Relaxed structures: CdZnSeTe

In CdZnSeTe, one Cd atom in 7 was replaced by Cu, Ga or In. All runs used one cell of 28 atoms, in which the atoms and the lattice relaxed.

Cu substituting for Cd in CdZnSeTe (R3m), 1 in 7, relaxed in PBEsol (VASP):
{"group": "R3", "cell": {"a": 11.257, "c": 20.945}, "sites": [["Cd", "9b", 0.0504, 0.2448, 0.9206], ["Cd", "9b", 0.1425, 0.7204, 0.2555], ["Cu", "3a", 0, 0, 0.2545], ["Se", "3a", 0, 0, 0.6292], ["Se", "9b", 0.0431, 0.2185, 0.2937], ["Se", "9b", 0.1453, 0.7157, 0.6304], ["Te", "3a", 0, 0, 0.1314], ["Te", "9b", 0.0465, 0.2392, 0.7865], ["Te", "9b", 0.1423, 0.7145, 0.1214], ["Zn", "3a", 0, 0, 0.7449], ["Zn", "9b", 0.0469, 0.2355, 0.4089], ["Zn", "9b", 0.148, 0.7127, 0.7465]]}

Ga substituting for Cd in CdZnSeTe (R3m), 1 in 7, spin-polarized, relaxed in PBEsol (VASP):
{"group": "R3", "cell": {"a": 11.392, "c": 20.992}, "sites": [["Cd", "9b", 0.0467, 0.8082, 0.4122], ["Cd", "9b", 0.1429, 0.4285, 0.7464], ["Ga", "3a", 0, 0, 0.744], ["Se", "3a", 0, 0, 0.3706], ["Se", "9b", 0.0474, 0.8104, 0.0363], ["Se", "9b", 0.1482, 0.4353, 0.372], ["Te", "3a", 0, 0, 0.8761], ["Te", "9b", 0.0477, 0.8094, 0.5461], ["Te", "9b", 0.1416, 0.4287, 0.8803], ["Zn", "3a", 0, 0, 0.2546], ["Zn", "9b", 0.048, 0.8099, 0.9201], ["Zn", "9b", 0.1442, 0.4302, 0.2548]]}

In substituting for Cd in CdZnSeTe (R3m), 1 in 7, relaxed in PBEsol (VASP):
{"group": "R3", "cell": {"a": 11.441, "c": 21.117}, "sites": [["Cd", "9b", 0.0447, 0.8095, 0.4132], ["Cd", "9b", 0.1441, 0.4317, 0.7459], ["In", "3a", 0, 0, 0.7445], ["Se", "3a", 0, 0, 0.3699], ["Se", "9b", 0.0462, 0.808, 0.037], ["Se", "9b", 0.1381, 0.4221, 0.3696], ["Te", "3a", 0, 0, 0.8827], ["Te", "9b", 0.0479, 0.81, 0.5465], ["Te", "9b", 0.1436, 0.429, 0.8792], ["Zn", "3a", 0, 0, 0.2542], ["Zn", "9b", 0.0482, 0.8079, 0.9214], ["Zn", "9b", 0.1424, 0.4274, 0.2534]]}

In substituting for Cd in CdZnSeTe (R3m), 1 in 7, relaxed in r2SCAN (VASP):
{"group": "R3", "cell": {"a": 11.523, "c": 21.266}, "sites": [["Cd", "9b", 0.0451, 0.8098, 0.4133], ["Cd", "9b", 0.144, 0.432, 0.7456], ["In", "3a", 0, 0, 0.7445], ["Se", "3a", 0, 0, 0.3698], ["Se", "9b", 0.046, 0.8074, 0.0368], ["Se", "9b", 0.1378, 0.4218, 0.3694], ["Te", "3a", 0, 0, 0.8833], ["Te", "9b", 0.0476, 0.8099, 0.5467], ["Te", "9b", 0.1438, 0.4292, 0.8791], ["Zn", "3a", 0, 0, 0.2546], ["Zn", "9b", 0.0486, 0.8076, 0.9214], ["Zn", "9b", 0.1417, 0.427, 0.2536]]}
